Relaxed structures: Ca2BiF

Films of Ca2BiF were cut with (001), (100) or (110) faces. Each has the bulk's composition, and bare surfaces. Indices refer to the conventional cell of the ordered crystal (P21/c). The in-plane lattice was held at the bulk's, and all atoms relaxed.

Ca2BiF (P21/c), relaxed in r2SCAN+D3(BJ)-ATM:
{"group": "P2_1/c", "cell": {"a": 8.999, "b": 6.666, "c": 7.065, "beta": 101.88}, "sites": [["Bi", "4e", 0.2823, 0.5111, 0.6884], ["Ca", "4e", 0.0431, 0.2403, 0.3812], ["Ca", "4e", 0.3575, 0.5067, 0.2186], ["F", "4e", 0.0994, 0.0444, 0.6564]]}

The (001) surface of Ca2BiF (P21/c), 10.3 Å film, relaxed in r2SCAN+D3(BJ)-ATM:
24
Lattice="8.9986 0 0 0 6.6659 0 0 0 21.689" pbc="T T F"
F 7.896 3.368 6.562
F 1.319 0.034 6.952
Bi 6.198 0.035 7.066
Ca 5.743 3.368 7.374
Ca 8.905 1.668 7.509
Ca 8.905 5.067 7.51
Ca 3.291 0.034 8.099
Bi 2.607 3.367 8.428
F 0.25 0.034 9.439
Bi 7.412 3.367 10.223
Ca 6.794 0.034 10.295
Ca 1.086 1.7 10.844
Ca 1.086 5.033 10.845
Ca 4.377 3.367 11.394
Bi 3.76 0.034 11.466
F 1.922 3.367 12.25
Bi 8.565 0.034 13.261
Ca 7.88 3.367 13.59
Ca 2.266 1.734 14.179
Ca 2.266 5.001 14.18
Ca 5.429 0.035 14.315
Bi 4.973 3.368 14.623
F 0.854 3.367 14.737
F 3.275 0.035 15.127

The (100) surface of Ca2BiF (P21/c), 8.8 Å film, relaxed in HSE06:
16
Lattice="6.697 0 0 0 7.1584 0 0 0 19.2895" pbc="T T F"
Ca 3.437 2.848 6.578
Ca 6.608 6.427 6.578
Bi 6.657 2.718 7.023
Bi 3.389 6.297 7.023
F 3.071 2.821 8.783
F 0.277 6.4 8.783
Ca 1.711 0.969 9.239
Ca 1.638 4.548 9.239
Ca 4.986 2.784 10.051
Ca 5.059 6.364 10.051
F 3.626 0.932 10.507
F 6.42 4.512 10.507
Bi 0.04 1.035 12.267
Bi 3.308 4.614 12.267
Ca 3.26 0.905 12.712
Ca 0.089 4.484 12.712

The (100) surface of Ca2BiF (P21/c), 8.8 Å film, relaxed in PBEsol:
16
Lattice="6.635 0 0 0 7.0394 0 0 0 19.2895" pbc="T T F"
Ca 3.4 2.767 6.597
Ca 6.553 6.287 6.597
Bi 6.594 2.679 7.048
Bi 3.358 6.199 7.048
F 3.05 2.771 8.783
F 0.268 6.291 8.783
Ca 1.689 0.951 9.249
Ca 1.629 4.471 9.249
Ca 4.946 2.74 10.041
Ca 5.006 6.259 10.041
F 3.585 0.919 10.507
F 6.367 4.439 10.507
Bi 0.041 1.012 12.242
Bi 3.277 4.532 12.242
Ca 3.235 0.924 12.692
Ca 0.082 4.443 12.692

The (100) surface of Ca2BiF (P21/c), 8.8 Å film, relaxed in r2SCAN:
16
Lattice="6.6941 0 0 0 7.1198 0 0 0 19.2895" pbc="T T F"
Ca 3.439 2.813 6.584
Ca 6.603 6.373 6.584
Bi 6.651 2.699 7.043
Bi 3.39 6.259 7.043
F 3.071 2.8 8.785
F 0.276 6.36 8.785
Ca 1.713 0.957 9.239
Ca 1.634 4.517 9.239
Ca 4.981 2.776 10.05
Ca 5.06 6.336 10.05
F 3.623 0.933 10.505
F 6.418 4.493 10.505
Bi 0.043 1.034 12.246
Bi 3.304 4.594 12.246
Ca 3.255 0.92 12.706
Ca 0.092 4.48 12.706

The (100) surface of Ca2BiF (P21/c), 8.8 Å film, relaxed in r2SCAN+D3(BJ)-ATM:
16
Lattice="6.6659 0 0 0 7.0653 0 0 0 19.2895" pbc="T T F"
Ca 3.419 2.772 6.584
Ca 6.58 6.305 6.584
Bi 6.623 2.684 7.049
Bi 3.376 6.216 7.049
F 3.063 2.778 8.784
F 0.27 6.311 8.784
Ca 1.7 0.952 9.245
Ca 1.633 4.485 9.245
Ca 4.966 2.752 10.044
Ca 5.033 6.285 10.044
F 3.603 0.926 10.506
F 6.396 4.459 10.506
Bi 0.043 1.02 12.241
Bi 3.29 4.553 12.241
Ca 3.247 0.932 12.705
Ca 0.086 4.465 12.705

The (110) surface of Ca2BiF (P21/c), 10.6 Å film, relaxed in HSE06:
32
Lattice="7.1584 0.0087 0 -1.863 11.103 0 0 0 22.1384" pbc="T T F"
F 0.817 10.733 6.536
Bi 4.417 3.913 6.722
Ca 1.302 4.718 6.746
Ca 4.511 0.708 7.213
Bi 4.408 9.115 7.189
Ca 0.919 0.628 7.437
Ca 0.935 8.843 7.845
F 0.977 2.889 7.968
F 6.241 1.193 8.73
Ca 4.509 6.564 9.012
Ca 6.235 3.343 9.352
Ca 2.727 3.318 9.576
Bi 0.883 6.111 9.567
Bi 2.733 0.122 10.056
F 4.557 4.552 10.301
Ca 4.338 10.561 10.254
F 2.611 3.516 11.838
Ca 0.968 8.61 11.884
Bi 4.435 7.946 12.082
Bi 6.285 1.957 12.572
Ca 4.442 4.75 12.563
Ca 0.933 4.725 12.786
Ca 2.66 1.504 13.127
F 0.927 6.875 13.408
F 6.192 5.178 14.17
Ca 4.37 10.328 14.293
Ca -0.91 7.431 14.702
Ca 2.657 7.359 14.926
Bi 0.897 10.056 14.95
Ca 5.866 3.349 15.392
Bi 2.751 4.154 15.416
F 4.488 8.438 15.603

The (110) surface of Ca2BiF (P21/c), 10.6 Å film, relaxed in PBEsol:
32
Lattice="7.0394 0 0 -1.8454 11.0148 0 0 0 22.1384" pbc="T T F"
F 0.799 10.626 6.547
Bi 4.338 3.883 6.775
Ca 1.218 4.702 6.792
Ca 4.445 0.689 7.246
Bi 4.345 9.026 7.242
Ca 0.919 0.649 7.436
Ca 0.868 8.765 7.866
F 0.952 2.883 8.011
F 6.142 1.163 8.744
Ca 4.415 6.498 9.045
Ca 6.123 3.293 9.391
Ca 2.665 3.288 9.585
Bi 0.863 6.07 9.601
Bi 2.687 0.117 10.054
F 4.471 4.521 10.309
Ca 4.286 10.472 10.266
F 2.569 3.473 11.83
Ca 0.908 8.536 11.873
Bi 4.353 7.876 12.084
Bi 6.177 1.923 12.537
Ca 4.374 4.705 12.553
Ca 0.916 4.7 12.748
Ca 2.625 1.495 13.094
F 0.898 6.831 13.394
F 6.087 5.111 14.127
Ca 4.326 10.243 14.272
Ca -0.919 7.344 14.702
Ca 2.595 7.304 14.893
Bi 0.849 9.982 14.896
Ca 5.822 3.291 15.346
Bi 2.701 4.11 15.363
F 4.395 8.383 15.592

The (110) surface of Ca2BiF (P21/c), 10.6 Å film, relaxed in r2SCAN:
32
Lattice="7.1198 0.0032 0 -1.8615 11.0871 0 0 0 22.1384" pbc="T T F"
F 0.812 10.7 6.535
Bi 4.376 3.88 6.743
Ca 1.253 4.697 6.751
Ca 4.499 0.683 7.221
Bi 4.402 9.091 7.209
Ca 0.927 0.642 7.428
Ca 0.883 8.818 7.837
F 0.96 2.886 8.005
F 6.213 1.175 8.732
Ca 4.466 6.542 9.023
Ca 6.19 3.319 9.371
Ca 2.695 3.306 9.582
Bi 0.869 6.094 9.572
Bi 2.724 0.115 10.048
F 4.517 4.545 10.298
Ca 4.329 10.55 10.265
F 2.606 3.505 11.841
Ca 0.933 8.587 11.873
Bi 4.399 7.935 12.09
Bi 6.255 1.956 12.566
Ca 4.428 4.744 12.557
Ca 0.934 4.731 12.768
Ca 2.657 1.507 13.116
F 0.911 6.875 13.406
F 6.164 5.164 14.133
Ca 4.379 10.318 14.301
Ca -0.923 7.404 14.711
Ca 2.624 7.366 14.918
Bi 0.86 10.046 14.93
Ca 5.871 3.353 15.388
Bi 2.747 4.17 15.395
F 4.45 8.437 15.604

The (110) surface of Ca2BiF (P21/c), 10.6 Å film, relaxed in r2SCAN+D3(BJ)-ATM:
32
Lattice="7.0653 0.0001 0 -1.852 11.0444 0 0 0 22.1384" pbc="T T F"
F 0.802 10.652 6.529
Bi 4.353 3.874 6.753
Ca 1.204 4.689 6.757
Ca 4.467 0.68 7.225
Bi 4.367 9.043 7.215
Ca 0.919 0.642 7.424
Ca 0.865 8.777 7.842
F 0.952 2.877 8.011
F 6.165 1.163 8.74
Ca 4.43 6.517 9.039
Ca 6.144 3.298 9.391
Ca 2.674 3.293 9.578
Bi 0.862 6.073 9.586
Bi 2.701 0.113 10.046
F 4.482 4.53 10.306
Ca 4.301 10.503 10.271
F 2.583 3.485 11.833
Ca 0.912 8.556 11.868
Bi 4.364 7.902 12.093
Bi 6.203 1.942 12.552
Ca 4.392 4.722 12.56
Ca 0.921 4.717 12.748
Ca 2.635 1.498 13.099
F 0.9 6.852 13.399
F 6.113 5.138 14.127
Ca 4.348 10.282 14.297
Ca -0.919 7.372 14.715
Ca 2.598 7.335 14.913
Bi 0.846 10.016 14.924
Ca 5.861 3.326 15.382
Bi 2.713 4.141 15.385
F 4.411 8.407 15.61
